Relaxed structures: ZnTe

In ZnTe, one Te atom in 16 was replaced by Cl or As. All runs used one cell of 32 atoms, in which the atoms and the lattice relaxed.

Cl substituting for Te in ZnTe (F-43m), 1 in 16, relaxed in PBEsol:
{"group": "I-43m", "cell": {"a": 12.127}, "sites": [["Cl", "2a", 0, 0, 0], ["Te", "6b", 0, 0, 0.5], ["Te", "24g", 0.0014, 0.2488, 0.7512], ["Zn", "8c", 0.1246, 0.1246, 0.1246], ["Zn", "24g", 0.1238, 0.3743, 0.3743]]}

As substituting for Te in ZnTe (F-43m), 1 in 16, relaxed in PBEsol:
{"group": "I-43m", "cell": {"a": 12.062}, "sites": [["As", "2a", 0, 0, 0], ["Te", "6b", 0, 0, 0.5], ["Te", "24g", 0.0014, 0.2481, 0.2481], ["Zn", "8c", 0.1146, 0.1146, 0.1146], ["Zn", "24g", 0.1258, 0.3741, 0.3741]]}
